Relaxed structures: Fe3Ga

The amount of Pt in Fe3Ga was varied, by putting it in place of one Fe atom in cells of 32, 16 and 8 atoms. In each cell the atoms and the lattice relaxed.

Fe3Ga (Pm-3m), spin-polarized, relaxed in HISS (our DFT code):
{"group": "Pm-3m", "cell": {"a": 3.712}, "sites": [["Fe", "3c", 0, 0.5, 0.5], ["Ga", "1a", 0, 0, 0]]}

Pt substituting for Fe in Fe3Ga (Pm-3m), 4.17% Pt, spin-polarized, relaxed in r2SCAN (our DFT code):
{"group": "P4/mmm", "cell": {"a": 7.295, "c": 7.368}, "sites": [["Fe", "1b", 0, 0, 0.5], ["Fe", "1c", 0.5, 0.5, 0], ["Fe", "1d", 0.5, 0.5, 0.5], ["Fe", "2e", 0, 0.5, 0.5], ["Fe", "2f", 0, 0.5, 0], ["Fe", "8s", 0, 0.2548, 0.257], ["Fe", "8t", 0.2504, 0.5, 0.2478], ["Ga", "4j", 0.2507, 0.2507, 0], ["Ga", "4k", 0.2526, 0.2526, 0.5], ["Pt", "1a", 0, 0, 0]]}

Pt substituting for Fe in Fe3Ga (Pm-3m), 4.17% Pt, spin-polarized, relaxed in PBEsol (our DFT code):
{"group": "P4/mmm", "cell": {"a": 7.195, "c": 7.318}, "sites": [["Fe", "1b", 0, 0, 0.5], ["Fe", "1c", 0.5, 0.5, 0], ["Fe", "1d", 0.5, 0.5, 0.5], ["Fe", "2e", 0, 0.5, 0.5], ["Fe", "2f", 0, 0.5, 0], ["Fe", "8s", 0, 0.2559, 0.2566], ["Fe", "8t", 0.2512, 0.5, 0.2492], ["Ga", "4j", 0.2521, 0.2521, 0], ["Ga", "4k", 0.252, 0.252, 0.5], ["Pt", "1a", 0, 0, 0]]}

Pt substituting for Fe in Fe3Ga (Pm-3m), 8.33% Pt, spin-polarized, relaxed in r2SCAN (our DFT code):
{"group": "I4/mmm", "cell": {"a": 7.31, "c": 7.463}, "sites": [["Fe", "2b", 0, 0, 0.5], ["Fe", "4c", 0, 0.5, 0], ["Fe", "16n", 0, 0.2541, 0.2586], ["Ga", "8h", 0.2486, 0.2486, 0], ["Pt", "2a", 0, 0, 0]]}

Pt substituting for Fe in Fe3Ga (Pm-3m), 8.33% Pt, spin-polarized, relaxed in PBEsol (our DFT code):
{"group": "I4/mmm", "cell": {"a": 7.199, "c": 7.417}, "sites": [["Fe", "2b", 0, 0, 0.5], ["Fe", "4c", 0, 0.5, 0], ["Fe", "16n", 0, 0.2545, 0.2567], ["Ga", "8h", 0.249, 0.249, 0.5], ["Pt", "2a", 0, 0, 0]]}

Pt substituting for Fe in Fe3Ga (Pm-3m), 16.7% Pt, spin-polarized, relaxed in r2SCAN (our DFT code):
{"group": "I4/mmm", "cell": {"a": 5.169, "c": 7.662}, "sites": [["Fe", "2a", 0, 0, 0], ["Fe", "8f", 0.25, 0.25, 0.25], ["Ga", "4c", 0, 0.5, 0], ["Pt", "2b", 0, 0, 0.5]]}

Pt substituting for Fe in Fe3Ga (Pm-3m), 16.7% Pt, spin-polarized, relaxed in PBEsol (our DFT code):
{"group": "I4/mmm", "cell": {"a": 5.113, "c": 7.574}, "sites": [["Fe", "2a", 0, 0, 0], ["Fe", "8f", 0.25, 0.25, 0.25], ["Ga", "4c", 0, 0.5, 0], ["Pt", "2b", 0, 0, 0.5]]}

Pt substituting for Fe in Fe3Ga (Pm-3m), 16.7% Pt, spin-polarized, relaxed in WC (GPAW):
{"group": "I4/mmm", "cell": {"a": 5.141, "c": 7.613}, "sites": [["Fe", "2a", 0, 0, 0], ["Fe", "8f", 0.25, 0.25, 0.25], ["Ga", "4c", 0, 0.5, 0], ["Pt", "2b", 0, 0, 0.5]]}

Pt substituting for Fe in Fe3Ga (Pm-3m), 16.7% Pt, spin-polarized, relaxed in OFR2 (VASP):
{"group": "I4/mmm", "cell": {"a": 5.117, "c": 7.59}, "sites": [["Fe", "2a", 0, 0, 0], ["Fe", "8f", 0.25, 0.25, 0.25], ["Ga", "4c", 0, 0.5, 0], ["Pt", "2b", 0, 0, 0.5]]}

Pt substituting for Fe in Fe3Ga (Pm-3m), 16.7% Pt, spin-polarized, relaxed in HSE06 (our DFT code):
{"group": "I4/mmm", "cell": {"a": 5.194, "c": 7.988}, "sites": [["Fe", "2a", 0, 0, 0], ["Fe", "8f", 0.25, 0.25, 0.25], ["Ga", "4c", 0, 0.5, 0], ["Pt", "2b", 0, 0, 0.5]]}

Pt substituting for Fe in Fe3Ga (Pm-3m), 16.7% Pt, spin-polarized, relaxed in HISS (our DFT code):
{"group": "I4/mmm", "cell": {"a": 5.215, "c": 8.019}, "sites": [["Fe", "2a", 0, 0, 0], ["Fe", "8f", 0.25, 0.25, 0.25], ["Ga", "4c", 0, 0.5, 0], ["Pt", "2b", 0, 0, 0.5]]}
